Relaxed structures: PtAg3

The outermost plane of Ag on both faces of a (010) film of PtAg3 was replaced by Cu, Cd or Au. The film has 24 atoms in its cell. They relaxed, at the in-plane lattice that an earlier step gave it.

A (010) film of PtAg3, about 8 Å thick ({110} on the underlying cubic axes), relaxed in PBEsol:
24
Lattice="4.9182 0 0 -1.6176 9.2665 0 0 0 20.0679" pbc="T T F"
Ag 0.727 2.27 6.502
Ag 2.573 6.997 6.502
Ag 2.459 0 6.551
Pt -0.809 4.633 6.7
Ag 3.244 2.309 7.848
Ag 1.65 4.633 7.849
Ag 0.057 6.957 7.848
Pt 0 0 7.959
Ag 0.803 2.304 9.328
Pt -0.809 4.633 9.336
Ag 2.498 6.963 9.328
Ag 2.459 0 9.353
Pt 0 0 10.732
Ag 3.307 2.329 10.74
Ag 1.65 4.633 10.715
Ag -0.006 6.937 10.74
Pt -0.809 4.633 12.109
Ag 2.459 0 12.218
Ag 0.866 2.324 12.219
Ag 2.435 6.943 12.219
Pt 0 0 13.368
Ag 1.65 4.633 13.517
Ag 3.382 2.364 13.566
Ag -0.081 6.903 13.566

A (010) film of PtAg3, about 8 Å thick ({110} on the underlying cubic axes), relaxed in r2SCAN:
24
Lattice="4.9182 0 0 -1.6176 9.2665 0 0 0 20.0679" pbc="T T F"
Ag 0.713 2.255 6.412
Ag 2.587 7.012 6.412
Ag 2.459 0 6.467
Pt -0.809 4.633 6.638
Ag 3.236 2.305 7.803
Ag 1.65 4.633 7.804
Ag 0.065 6.962 7.803
Pt 0 0 7.936
Ag 2.459 0 9.339
Ag 0.8 2.303 9.31
Pt -0.809 4.633 9.308
Ag 2.5 6.963 9.31
Ag 1.65 4.633 10.729
Pt 0 0 10.759
Ag 3.309 2.33 10.758
Ag -0.009 6.937 10.758
Pt -0.809 4.633 12.132
Ag 2.459 0 12.264
Ag 0.873 2.329 12.265
Ag 2.427 6.938 12.265
Pt 0 0 13.43
Ag 1.65 4.633 13.601
Ag 3.396 2.378 13.656
Ag -0.096 6.888 13.656

A (010) film of PtAg3, about 8 Å thick ({110} on the underlying cubic axes), with Cu for the outermost Ag, relaxed in PBEsol:
24
Lattice="4.9182 0 0 -1.6176 9.2665 0 0 0 20.0662" pbc="T T F"
Pt -0.809 4.633 6.745
Cu 0.69 2.269 6.793
Cu 2.61 6.998 6.793
Cu 2.459 0 6.862
Ag 3.207 2.285 7.791
Ag 1.65 4.633 7.821
Ag 0.093 6.981 7.791
Pt 0 0 7.865
Ag 2.459 0 9.394
Ag 0.799 2.295 9.35
Pt -0.809 4.633 9.356
Ag 2.501 6.971 9.35
Pt 0 0 10.71
Ag 3.31 2.338 10.716
Ag 1.65 4.633 10.672
Ag -0.009 6.928 10.716
Ag 2.459 0 12.245
Pt -0.809 4.633 12.201
Ag 0.902 2.348 12.275
Ag 2.398 6.919 12.275
Cu 1.65 4.633 13.204
Pt 0 0 13.321
Cu 3.419 2.365 13.273
Cu -0.119 6.902 13.273

A (010) film of PtAg3, about 8 Å thick ({110} on the underlying cubic axes), with Cu for the outermost Ag, relaxed in r2SCAN:
24
Lattice="4.9182 0 0 -1.6176 9.2665 0 0 0 20.0662" pbc="T T F"
Cu 0.689 2.246 6.725
Pt -0.809 4.633 6.677
Cu 2.611 7.02 6.725
Cu 2.459 0 6.801
Ag 3.202 2.283 7.735
Ag 0.099 6.983 7.735
Pt 0 0 7.82
Ag 1.65 4.633 7.775
Ag 0.794 2.29 9.326
Pt -0.809 4.633 9.322
Ag 2.506 6.977 9.326
Ag 2.459 0 9.376
Pt 0 0 10.744
Ag 3.315 2.343 10.74
Ag 1.65 4.633 10.69
Ag -0.014 6.923 10.74
Pt -0.809 4.633 12.246
Ag 2.459 0 12.291
Ag 0.908 2.35 12.331
Ag 2.393 6.917 12.331
Cu 3.42 2.387 13.341
Cu 1.65 4.633 13.265
Cu -0.12 6.88 13.341
Pt 0 0 13.39

A (010) film of PtAg3, about 8 Å thick ({110} on the underlying cubic axes), with Cd for the outermost Ag, relaxed in PBEsol:
24
Lattice="4.9182 0 0 -1.6176 9.2665 0 0 0 20.0662" pbc="T T F"
Cd 0.68 2.331 6.403
Cd 2.621 6.936 6.403
Cd 2.459 0 6.481
Pt -0.809 4.633 6.731
Pt 0 0 7.82
Ag 3.223 2.317 7.869
Ag 1.65 4.633 7.879
Ag 0.077 6.949 7.869
Ag 2.459 0 9.342
Ag 0.802 2.294 9.331
Ag 2.499 6.972 9.331
Pt -0.809 4.633 9.401
Pt 0 0 10.665
Ag 3.308 2.339 10.735
Ag 1.65 4.633 10.724
Ag -0.007 6.927 10.735
Ag 2.459 0 12.187
Ag 0.886 2.316 12.197
Pt -0.809 4.633 12.246
Ag 2.415 6.95 12.197
Pt 0 0 13.336
Cd 1.65 4.633 13.586
Cd 3.429 2.302 13.663
Cd -0.129 6.964 13.663

A (010) film of PtAg3, about 8 Å thick ({110} on the underlying cubic axes), with Cd for the outermost Ag, relaxed in r2SCAN:
24
Lattice="4.9182 0 0 -1.6176 9.2665 0 0 0 20.0662" pbc="T T F"
Cd 0.668 2.333 6.296
Cd 2.633 6.933 6.296
Cd 2.459 0 6.397
Pt -0.809 4.633 6.683
Pt 0 0 7.752
Ag 3.222 2.313 7.83
Ag 0.079 6.954 7.83
Ag 1.65 4.633 7.851
Ag 2.459 0 9.321
Ag 0.8 2.29 9.31
Ag 2.501 6.977 9.31
Pt -0.809 4.633 9.394
Pt 0 0 10.672
Ag 1.65 4.633 10.746
Ag 3.31 2.344 10.756
Ag -0.009 6.923 10.756
Ag 2.459 0 12.215
Ag 0.888 2.32 12.236
Ag 2.413 6.946 12.236
Pt -0.809 4.633 12.314
Pt 0 0 13.383
Cd 1.65 4.633 13.669
Cd 3.442 2.3 13.77
Cd -0.141 6.966 13.77

A (010) film of PtAg3, about 8 Å thick ({110} on the underlying cubic axes), with Au for the outermost Ag, relaxed in PBEsol:
24
Lattice="4.9182 0 0 -1.6176 9.2665 0 0 0 20.0662" pbc="T T F"
Au 0.738 2.271 6.529
Au 2.563 6.995 6.529
Au 2.459 0 6.572
Pt -0.809 4.633 6.667
Ag 3.241 2.318 7.846
Ag 1.65 4.633 7.829
Ag 0.059 6.949 7.846
Pt 0 0 7.953
Ag 0.802 2.3 9.341
Pt -0.809 4.633 9.321
Ag 2.498 6.966 9.341
Ag 2.459 0 9.378
Pt 0 0 10.745
Ag 3.307 2.333 10.725
Ag 1.65 4.633 10.689
Ag -0.007 6.933 10.725
Pt -0.809 4.633 12.113
Ag 2.459 0 12.237
Ag 0.868 2.316 12.22
Ag 2.433 6.951 12.22
Pt 0 0 13.399
Au 3.372 2.362 13.538
Au 1.65 4.633 13.495
Au -0.071 6.904 13.538

A (010) film of PtAg3, about 8 Å thick ({110} on the underlying cubic axes), with Au for the outermost Ag, relaxed in r2SCAN:
24
Lattice="4.9182 0 0 -1.6176 9.2665 0 0 0 20.0662" pbc="T T F"
Au 0.725 2.259 6.443
Au 2.575 7.008 6.443
Au 2.459 0 6.483
Pt -0.809 4.633 6.603
Ag 3.234 2.313 7.803
Ag 1.65 4.633 7.784
Ag 0.067 6.954 7.803
Pt 0 0 7.936
Ag 0.799 2.299 9.323
Pt -0.809 4.633 9.29
Ag 2.501 6.968 9.323
Ag 2.459 0 9.362
Ag 3.31 2.334 10.744
Ag 1.65 4.633 10.704
Ag -0.01 6.932 10.744
Pt 0 0 10.776
Pt -0.809 4.633 12.13
Ag 2.459 0 12.282
Ag 0.876 2.32 12.263
Ag 2.425 6.946 12.263
Pt 0 0 13.463
Au 3.384 2.375 13.623
Au 1.65 4.633 13.583
Au -0.083 6.892 13.623
